Relaxed structures: AgAl3

In AgAl3, every Ag atom was replaced by Co, Rh or Pt. Each began in the structure of AgAl3, and the atoms and the lattice relaxed within its symmetry.

AgAl3 (Cmcm), relaxed in r2SCAN+rVV10 (our DFT code):
{"group": "Cmcm", "cell": {"a": 7.992, "b": 8.0, "c": 4.071}, "sites": [["Ag", "4c", 0, 0.1326, 0.25], ["Al", "4c", 0, 0.3781, 0.75], ["Al", "8g", 0.2496, 0.3771, 0.25]]}

AgAl3 (Cmcm), relaxed in rMS-RPBEl (VASP):
{"group": "Cmcm", "cell": {"a": 8.01, "b": 8.072, "c": 4.127}, "sites": [["Ag", "4c", 0, 0.136, 0.25], ["Al", "4c", 0, 0.3788, 0.75], ["Al", "8g", 0.2475, 0.1215, 0.75]]}

AgAl3 (Cmcm), relaxed in HSE06 (our DFT code):
{"group": "Cmcm", "cell": {"a": 8.068, "b": 8.075, "c": 4.116}, "sites": [["Ag", "4c", 0, 0.1304, 0.25], ["Al", "4c", 0, 0.3783, 0.75], ["Al", "8g", 0.2466, 0.3752, 0.25]]}

CoAl3 (Cmcm), relaxed in r2SCAN+rVV10 (our DFT code):
{"group": "Cmcm", "cell": {"a": 7.352, "b": 7.846, "c": 3.707}, "sites": [["Al", "4c", 0, 0.3725, 0.75], ["Al", "8g", 0.2253, 0.1198, 0.75], ["Co", "4c", 0, 0.1431, 0.25]]}

CoAl3 (Cmcm), relaxed in rMS-RPBEl (VASP):
{"group": "Cmcm", "cell": {"a": 7.417, "b": 7.932, "c": 3.741}, "sites": [["Al", "4c", 0, 0.3733, 0.75], ["Al", "8g", 0.2236, 0.1194, 0.75], ["Co", "4c", 0, 0.1433, 0.25]]}

CoAl3 (Cmcm), relaxed in HSE06 (our DFT code):
{"group": "Cmcm", "cell": {"a": 7.42, "b": 7.909, "c": 3.662}, "sites": [["Al", "4c", 0, 0.3708, 0.75], ["Al", "8g", 0.2231, 0.1193, 0.75], ["Co", "4c", 0, 0.1429, 0.25]]}

RhAl3 (Cmcm), relaxed in r2SCAN+rVV10 (our DFT code):
{"group": "Cmcm", "cell": {"a": 7.578, "b": 8.013, "c": 3.785}, "sites": [["Al", "4c", 0, 0.3726, 0.75], ["Al", "8g", 0.2342, 0.1188, 0.75], ["Rh", "4c", 0, 0.1475, 0.25]]}

RhAl3 (Cmcm), relaxed in rMS-RPBEl (VASP):
{"group": "Cmcm", "cell": {"a": 7.614, "b": 8.089, "c": 3.82}, "sites": [["Al", "4c", 0, 0.3735, 0.75], ["Al", "8g", 0.2325, 0.1184, 0.75], ["Rh", "4c", 0, 0.1475, 0.25]]}

RhAl3 (Cmcm), relaxed in HSE06 (our DFT code):
{"group": "Cmcm", "cell": {"a": 7.617, "b": 8.066, "c": 3.767}, "sites": [["Al", "4c", 0, 0.3712, 0.75], ["Al", "8g", 0.2328, 0.1182, 0.75], ["Rh", "4c", 0, 0.1485, 0.25]]}

PtAl3 (Cmcm), relaxed in PBEsol (our DFT code):
{"group": "Cmcm", "cell": {"a": 7.648, "b": 8.052, "c": 3.881}, "sites": [["Al", "4c", 0, 0.38, 0.75], ["Al", "8g", 0.2364, 0.116, 0.75], ["Pt", "4c", 0, 0.1547, 0.25]]}

PtAl3 (Cmcm), relaxed in LDA (VASP):
{"group": "Cmcm", "cell": {"a": 7.602, "b": 8.008, "c": 3.859}, "sites": [["Al", "4c", 0, 0.38, 0.75], ["Al", "8g", 0.2366, 0.1156, 0.75], ["Pt", "4c", 0, 0.1547, 0.25]]}

PtAl3 (Cmcm), relaxed in r2SCAN+rVV10 (our DFT code):
{"group": "Cmcm", "cell": {"a": 7.649, "b": 8.014, "c": 3.871}, "sites": [["Al", "4c", 0, 0.3796, 0.75], ["Al", "8g", 0.2383, 0.1163, 0.75], ["Pt", "4c", 0, 0.1526, 0.25]]}

PtAl3 (Cmcm), relaxed in rMS-RPBEl (VASP):
{"group": "Cmcm", "cell": {"a": 7.654, "b": 8.098, "c": 3.908}, "sites": [["Al", "4c", 0, 0.3812, 0.75], ["Al", "8g", 0.235, 0.1159, 0.75], ["Pt", "4c", 0, 0.155, 0.25]]}

PtAl3 (Cmcm), relaxed in HSE06 (our DFT code):
{"group": "Cmcm", "cell": {"a": 7.701, "b": 8.08, "c": 3.854}, "sites": [["Al", "4c", 0, 0.3792, 0.75], ["Al", "8g", 0.2382, 0.1162, 0.75], ["Pt", "4c", 0, 0.154, 0.25]]}

RhAl3 (Cmcm), held on the lattice of AgAl3, relaxed in r2SCAN (our DFT code):
{"group": "Cmcm", "cell": {"a": 8.01, "b": 8.02, "c": 4.081}, "sites": [["Al", "4c", 0, 0.3693, 0.75], ["Al", "8g", 0.2305, 0.1173, 0.75], ["Rh", "4c", 0, 0.1493, 0.25]]}

RhAl3 (Cmcm), held on the lattice of AgAl3, relaxed in PBEsol (our DFT code):
{"group": "Cmcm", "cell": {"a": 7.971, "b": 8.009, "c": 4.096}, "sites": [["Al", "4c", 0, 0.3701, 0.75], ["Al", "8g", 0.2281, 0.1165, 0.75], ["Rh", "4c", 0, 0.1477, 0.25]]}

RhAl3 (Cmcm), held on the lattice of AgAl3, relaxed in LDA (VASP):
{"group": "Cmcm", "cell": {"a": 7.907, "b": 7.95, "c": 4.065}, "sites": [["Al", "4c", 0, 0.3702, 0.75], ["Al", "8g", 0.2276, 0.1163, 0.75], ["Rh", "4c", 0, 0.1477, 0.25]]}

RhAl3 (Cmcm), held on the lattice of AgAl3, relaxed in r2SCAN+rVV10 (our DFT code):
{"group": "Cmcm", "cell": {"a": 7.991, "b": 8.001, "c": 4.071}, "sites": [["Al", "4c", 0, 0.3696, 0.75], ["Al", "8g", 0.2306, 0.1174, 0.75], ["Rh", "4c", 0, 0.1486, 0.25]]}

RhAl3 (Cmcm), held on the lattice of AgAl3, relaxed in rMS-RPBEl (VASP):
{"group": "Cmcm", "cell": {"a": 8.01, "b": 8.072, "c": 4.126}, "sites": [["Al", "4c", 0, 0.3716, 0.75], ["Al", "8g", 0.2269, 0.1166, 0.75], ["Rh", "4c", 0, 0.1479, 0.25]]}

RhAl3 (Cmcm), held on the lattice of AgAl3, relaxed in HSE06 (our DFT code):
{"group": "Cmcm", "cell": {"a": 8.067, "b": 8.075, "c": 4.116}, "sites": [["Al", "4c", 0, 0.3673, 0.75], ["Al", "8g", 0.2272, 0.1156, 0.75], ["Rh", "4c", 0, 0.1496, 0.25]]}
